Relaxed structures: Bi4O7

Biaxial strain was applied to Bi4O7 in the (100) plane. Positive strain is tensile. The atoms and the rest of the lattice relaxed, so that the only stress is the imposed one.

Bi4O7 (P-1), -3% biaxial strain in the (100) plane, relaxed in r2SCAN:
{"group": "P-1", "cell": {"a": 6.796, "b": 6.873, "c": 7.583, "alpha": 88.99, "beta": 72.66, "gamma": 78.13}, "sites": [["Bi", "1a", 0, 0, 0], ["Bi", "1b", 0, 0, 0.5], ["Bi", "2i", 0.0076, 0.4815, 0.7555], ["Bi", "2i", 0.4777, 0.2625, 0.3853], ["Bi", "2i", 0.4954, 0.7265, 0.1192], ["O", "2i", 0.0429, 0.2862, 0.4382], ["O", "2i", 0.0793, 0.2799, 0.0234], ["O", "2i", 0.0893, 0.8857, 0.2265], ["O", "2i", 0.3224, 0.8943, 0.869], ["O", "2i", 0.3243, 0.9104, 0.4629], ["O", "2i", 0.3413, 0.4756, 0.1362], ["O", "2i", 0.3757, 0.4773, 0.688]]}

Bi4O7 (P-1), -3% biaxial strain in the (100) plane, relaxed in PBEsol:
{"group": "P-1", "cell": {"a": 6.697, "b": 6.853, "c": 7.573, "alpha": 89.31, "beta": 72.92, "gamma": 79.47}, "sites": [["Bi", "1a", 0, 0, 0], ["Bi", "1b", 0, 0, 0.5], ["Bi", "2i", 0.0036, 0.4742, 0.754], ["Bi", "2i", 0.4724, 0.2629, 0.3852], ["Bi", "2i", 0.494, 0.2696, 0.8834], ["O", "2i", 0.049, 0.2906, 0.4423], ["O", "2i", 0.0873, 0.2808, 0.0205], ["O", "2i", 0.09, 0.8827, 0.2267], ["O", "2i", 0.326, 0.8979, 0.872], ["O", "2i", 0.3266, 0.9187, 0.462], ["O", "2i", 0.3504, 0.4695, 0.1419], ["O", "2i", 0.3719, 0.4692, 0.682]]}

Bi4O7 (P-1), -1.5% biaxial strain in the (100) plane, relaxed in r2SCAN:
{"group": "P-1", "cell": {"a": 6.816, "b": 6.901, "c": 7.7, "alpha": 72.66, "beta": 88.89, "gamma": 77.4}, "sites": [["Bi", "1a", 0, 0, 0], ["Bi", "1b", 0, 0, 0.5], ["Bi", "2i", 0.2628, 0.4828, 0.3834], ["Bi", "2i", 0.2738, 0.5115, 0.8782], ["Bi", "2i", 0.4824, 0.0073, 0.757], ["O", "2i", 0.0952, 0.6784, 0.5361], ["O", "2i", 0.1065, 0.6806, 0.1308], ["O", "2i", 0.1125, 0.911, 0.7734], ["O", "2i", 0.2822, 0.074, 0.0232], ["O", "2i", 0.2863, 0.0444, 0.4379], ["O", "2i", 0.4753, 0.3396, 0.134], ["O", "2i", 0.4764, 0.3759, 0.6892]]}

Bi4O7 (P-1), -1.5% biaxial strain in the (100) plane, relaxed in PBEsol:
{"group": "P-1", "cell": {"a": 6.779, "b": 6.8, "c": 7.69, "alpha": 72.92, "beta": 89.26, "gamma": 78.84}, "sites": [["Bi", "1a", 0, 0, 0], ["Bi", "1b", 0, 0, 0.5], ["Bi", "2i", 0.2629, 0.4771, 0.384], ["Bi", "2i", 0.2702, 0.4979, 0.8821], ["Bi", "2i", 0.4746, 0.0036, 0.755], ["O", "2i", 0.0863, 0.6755, 0.5371], ["O", "2i", 0.105, 0.6772, 0.1278], ["O", "2i", 0.1151, 0.9104, 0.7732], ["O", "2i", 0.2828, 0.0854, 0.0189], ["O", "2i", 0.2911, 0.0506, 0.4428], ["O", "2i", 0.4684, 0.372, 0.6832], ["O", "2i", 0.4707, 0.3477, 0.1396]]}

Bi4O7 (P-1), +1.5% biaxial strain in the (100) plane, relaxed in r2SCAN:
{"group": "P-1", "cell": {"a": 6.725, "b": 7.113, "c": 7.935, "alpha": 72.66, "beta": 88.65, "gamma": 76.01}, "sites": [["Bi", "1a", 0, 0, 0], ["Bi", "1b", 0, 0, 0.5], ["Bi", "2i", 0.2628, 0.4959, 0.3777], ["Bi", "2i", 0.2743, 0.5259, 0.8719], ["Bi", "2i", 0.4852, 0.0048, 0.7603], ["O", "2i", 0.1049, 0.6867, 0.1305], ["O", "2i", 0.1096, 0.6854, 0.5342], ["O", "2i", 0.1108, 0.9124, 0.7731], ["O", "2i", 0.2854, 0.0492, 0.4358], ["O", "2i", 0.2866, 0.0621, 0.0237], ["O", "2i", 0.4721, 0.3382, 0.1302], ["O", "2i", 0.4754, 0.3755, 0.6934]]}

Bi4O7 (P-1), +1.5% biaxial strain in the (100) plane, relaxed in PBEsol:
{"group": "P-1", "cell": {"a": 6.671, "b": 7.007, "c": 7.924, "alpha": 72.92, "beta": 89.06, "gamma": 77.21}, "sites": [["Bi", "1a", 0, 0, 0], ["Bi", "1b", 0, 0, 0.5], ["Bi", "2i", 0.2634, 0.4883, 0.3797], ["Bi", "2i", 0.2709, 0.5146, 0.8762], ["Bi", "2i", 0.4771, 0.0042, 0.7581], ["O", "2i", 0.0984, 0.6808, 0.535], ["O", "2i", 0.1067, 0.6819, 0.1272], ["O", "2i", 0.1133, 0.9106, 0.7732], ["O", "2i", 0.2872, 0.0734, 0.0188], ["O", "2i", 0.2909, 0.0518, 0.4421], ["O", "2i", 0.4686, 0.3727, 0.6871], ["O", "2i", 0.4694, 0.343, 0.1341]]}

Bi4O7 (P-1), +3% biaxial strain in the (100) plane, relaxed in r2SCAN:
{"group": "P-1", "cell": {"a": 6.686, "b": 7.218, "c": 8.052, "alpha": 72.66, "beta": 88.5, "gamma": 75.47}, "sites": [["Bi", "1a", 0, 0, 0], ["Bi", "1b", 0, 0, 0.5], ["Bi", "2i", 0.2618, 0.5036, 0.3742], ["Bi", "2i", 0.2748, 0.5322, 0.8681], ["Bi", "2i", 0.487, 0.0016, 0.7623], ["O", "2i", 0.1023, 0.6903, 0.1312], ["O", "2i", 0.111, 0.9137, 0.7729], ["O", "2i", 0.1192, 0.6896, 0.5338], ["O", "2i", 0.2837, 0.054, 0.4334], ["O", "2i", 0.2888, 0.0562, 0.024], ["O", "2i", 0.4696, 0.3382, 0.1286], ["O", "2i", 0.4748, 0.3753, 0.6967]]}

Bi4O7 (P-1), +3% biaxial strain in the (100) plane, relaxed in PBEsol:
{"group": "P-1", "cell": {"a": 6.631, "b": 7.111, "c": 8.042, "alpha": 72.92, "beta": 88.91, "gamma": 76.4}, "sites": [["Bi", "1a", 0, 0, 0], ["Bi", "1b", 0, 0, 0.5], ["Bi", "2i", 0.2633, 0.4954, 0.3764], ["Bi", "2i", 0.2713, 0.5239, 0.8726], ["Bi", "2i", 0.4789, 0.0036, 0.7597], ["O", "2i", 0.1052, 0.6844, 0.1271], ["O", "2i", 0.1063, 0.6842, 0.5341], ["O", "2i", 0.1133, 0.9111, 0.7731], ["O", "2i", 0.2897, 0.0651, 0.0196], ["O", "2i", 0.2903, 0.0532, 0.4408], ["O", "2i", 0.4671, 0.3419, 0.1319], ["O", "2i", 0.4689, 0.3725, 0.6903]]}

Bi4O7 (P-1), +3% biaxial strain in the (100) plane, other dimensions held, relaxed in r2SCAN:
{"group": "P-1", "cell": {"a": 6.777, "b": 7.217, "c": 8.052, "alpha": 72.66, "beta": 88.75, "gamma": 76.35}, "sites": [["Bi", "1a", 0, 0, 0], ["Bi", "1b", 0, 0, 0.5], ["Bi", "2i", 0.2601, 0.5064, 0.3734], ["Bi", "2i", 0.2782, 0.5324, 0.8633], ["Bi", "2i", 0.4933, 0.9972, 0.7637], ["O", "2i", 0.1006, 0.6921, 0.1328], ["O", "2i", 0.1109, 0.9154, 0.7726], ["O", "2i", 0.1255, 0.6901, 0.5362], ["O", "2i", 0.2785, 0.0607, 0.4295], ["O", "2i", 0.2883, 0.0562, 0.0227], ["O", "2i", 0.4694, 0.3381, 0.1292], ["O", "2i", 0.4756, 0.3765, 0.6963]]}

Bi4O7 (P-1), +3% biaxial strain in the (100) plane, other dimensions held, relaxed in PBEsol:
{"group": "P-1", "cell": {"a": 6.727, "b": 7.111, "c": 8.042, "alpha": 72.92, "beta": 89.15, "gamma": 77.74}, "sites": [["Bi", "1a", 0, 0, 0], ["Bi", "1b", 0, 0, 0.5], ["Bi", "2i", 0.2596, 0.5002, 0.3746], ["Bi", "2i", 0.2765, 0.5179, 0.8701], ["Bi", "2i", 0.4836, 0.9989, 0.7608], ["O", "2i", 0.1018, 0.6861, 0.1288], ["O", "2i", 0.1115, 0.6846, 0.5359], ["O", "2i", 0.1136, 0.9146, 0.7725], ["O", "2i", 0.2857, 0.0605, 0.4372], ["O", "2i", 0.2897, 0.0664, 0.0179], ["O", "2i", 0.4672, 0.3423, 0.1312], ["O", "2i", 0.47, 0.3716, 0.6917]]}
